Relaxed structures: Ru3Rh4

Films of Ru3Rh4 with (100) faces were cut to different thicknesses. Each has the bulk's composition, and bare surfaces. Indices refer to the conventional cell of the ordered crystal (C2/m). On the cubic axes of the simpler crystal in which Ru and Rh aren't told apart, (100) is of the type {221}. The in-plane lattice was held at the bulk's, and all atoms relaxed.

The (100) surface of Ru3Rh4 (C2/m), 4.5 Å film, relaxed in PBE (Quantum ESPRESSO):
7
Lattice="2.699 0 0 0 8.1203 0 0 0 16.8358" pbc="T T F"
Ru 1.349 5.006 6.718
Rh 0 7.138 7.185
Rh 1.349 1.394 7.747
Ru 0 3.61 8.418
Rh 1.349 5.827 9.089
Rh 0 0.083 9.651
Ru 1.349 2.215 10.118

The (100) surface of Ru3Rh4 (C2/m), 8.9 Å film, relaxed in PBE (Quantum ESPRESSO):
14
Lattice="2.699 0 0 0 8.1203 0 0 0 21.2878" pbc="T T F"
Ru 1.349 4.998 6.675
Rh 0 7.171 7.169
Rh 1.349 1.385 7.83
Ru 0 3.61 8.404
Rh 1.349 5.83 9.078
Rh 0 0.022 9.713
Ru 1.349 2.296 10.326
Ru 0 4.475 10.962
Rh 1.349 6.749 11.574
Rh 0 0.941 12.21
Ru 1.349 3.161 12.884
Rh 0 5.386 13.458
Rh 1.349 7.721 14.119
Ru 0 1.774 14.613

The (100) surface of Ru3Rh4 (C2/m), 13.4 Å film, relaxed in PBE (Quantum ESPRESSO):
21
Lattice="2.699 0 0 0 8.1203 0 0 0 25.7398" pbc="T T F"
Ru 1.349 4.994 6.67
Rh 0 7.169 7.17
Rh 1.349 1.381 7.819
Ru 0 3.612 8.405
Rh 1.349 5.825 9.074
Rh 0 0.034 9.7
Ru 1.349 2.292 10.317
Ru 0 4.476 10.95
Rh 1.349 6.765 11.575
Rh 0 0.948 12.249
Ru 1.349 3.161 12.87
Rh 0 5.373 13.491
Rh 1.349 7.677 14.165
Ru 0 1.846 14.79
Ru 1.349 4.03 15.423
Rh 0 6.288 16.04
Rh 1.349 0.497 16.666
Ru 0 2.709 17.334
Rh 1.349 4.94 17.921
Rh 0 7.273 18.57
Ru 1.349 1.327 19.07
